Computed properties of Sc5Fe4Ga (P4/mmm)

Sc5Fe4Ga was derived from Sc5Co4Ga (P4/mmm) by replacing Co by Fe.

The geometry is from r2SCAN (VASP, 450 eV cutoff) under symmetry constraints. Values from PBEsol (VASP) and the machine-learned potential PET-OMat-S follow a separate relaxation.

Computing times, on virtual CPUs of a shared Intel Xeon server
Method | k-points | One run
r2SCAN (VASP) | 11×11×2 | not given
PBEsol (VASP) | 11×11×2 | not given
PET-OMat-S | n/a | under 1 s on 1 CPU
PBEsol+DMFT (w2dynamics) | 10×10×2 | 13 min on 8 CPUs
One run is the wall time to compute the 10-atom cell from scratch, at fixed geometry with those k-points, plus any analysis of its bands, orbitals and charges, which differs between methods. DMFT's k-points and times are for primitive cells, which can have fewer atoms, and one run covers its bands and all the iterations of its loop.

A machine-learned potential finds that this structure, once disturbed, distorts and gains at least 9 meV per atom. r2SCAN tends to overstate a metal's moments. The spins were started parallel, and another order may lie lower.

The crystal is tetragonal (P4/mmm). Its primitive cell in JSON:
{"lattice_angstrom": [[3.2999, 0.0, 0.0], [0.0, 0.0, -3.2999], [0.0, 15.9788, 0.0]], "species": ["Sc", "Sc", "Sc", "Sc", "Sc", "Fe", "Fe", "Fe", "Fe", "Ga"], "fractional": [[0.0, 0.0, 0.0], [0.0, 0.0, 0.1931], [0.0, 0.0, 0.8069], [0.0, 0.0, 0.3895], [0.0, 0.0, 0.6105], [0.5, 0.5, 0.0867], [0.5, 0.5, 0.9133], [0.5, 0.5, 0.2942], [0.5, 0.5, 0.7058], [0.5, 0.5, 0.5]]}

At 0 K, PET-OMat-S finds no imaginary vibration in a supercell of 40 atoms.

Method | Formation energy (eV/atom) | Spin moment per atom (μB) | Volume per atom (Å³) | Bulk modulus (GPa)
r2SCAN | −0.094 | 0.60 | 17.40 | n/a
PBEsol | −0.194 | 0.22 | 15.43 | n/a
PET-OMat-S | −0.161 | n/a | 16.44 | 78

It has no band gap in r2SCAN, and the states at the Fermi level are mainly Fe d and Sc d. Dynamical mean-field theory (PBEsol+DMFT in w2dynamics; U = 6.6 eV and J = 0.82 eV on Fe d) describes the paramagnet at 600 K. Such results depend on U and J. The paramagnet is a metal whose quasiparticles are damped, so its mass enhancement is rough. It has a mass enhancement of 2.3 and unscreened d moments of up to 1.4 μB.